Computed properties of Ba4SrZn5 (P4/mmm)

The starting structure is a calculated one from the Alexandria database (agm003645417).

The geometry is from r2SCAN (our DFT code, 500 eV cutoff) under symmetry constraints. Single-point runs followed with the hybrid HSE06 (our DFT code). Values from PBEsol (our DFT code) and the machine-learned potential PET-OMAD-S follow a separate relaxation.

Computing times, on virtual CPUs of a shared AMD EPYC server
Method | k-points | One run
r2SCAN (our DFT code) | 8×8×2 | 83 s on 1 CPU
r2SCAN (VASP) | 8×8×2 | not given
PBEsol (our DFT code) | 8×8×2 | 65 s on 1 CPU
HSE06 (our DFT code) | 8×8×2 | 54 s on 8 CPUs
HSE12s (our DFT code) | 8×8×2 | 48 s on 8 CPUs
PET-OMAD-S | n/a | under 1 s on 1 CPU
One run is the wall time to compute the 10-atom cell from scratch, at fixed geometry with those k-points, plus any analysis of its bands, orbitals and charges, which differs between methods.

HSE06 tends to make a metal's bands too wide and its moments too large, so a GGA is often nearer to measurement. The density of states is a broadened average over interpolated bands, and can be 20% or more from the value at the Fermi level itself.

The crystal is tetragonal (P4/mmm). Its primitive cell in fractional coordinates:
a, b, c = 4.024, 4.024, 20.342 Å; α, β, γ = 90°, 90°, 90°
Zn 0.5 0.5 0.5
Zn 0.5 0.5 0.0914
Zn 0.5 0.5 0.9086
Zn 0.5 0.5 0.297
Zn 0.5 0.5 0.703
Sr 0 0 0
Ba 0 0 0.1947
Ba 0 0 0.8053
Ba 0 0 0.3985
Ba 0 0 0.6015

At 0 K, PBEsol finds no imaginary vibration at the zone centre.

Formation energy (eV/atom): r2SCAN gives −0.155, PBEsol gives −0.131, PET-OMAD-S gives −0.118
Volume per atom (Å³): r2SCAN gives 32.94, PBEsol gives 30.94, PET-OMAD-S gives 31.07
Bulk modulus (GPa): PBEsol gives 25, PET-OMAD-S gives 25
Density of states at E_F (states/eV per atom): r2SCAN gives 0.80, HSE06 gives 0.70, PBEsol gives 0.79
Highest phonon at Γ (cm⁻¹): PBEsol gives 112, PET-OMAD-S gives 115

It has no band gap in r2SCAN. It has none in HSE06 or HSE12s either.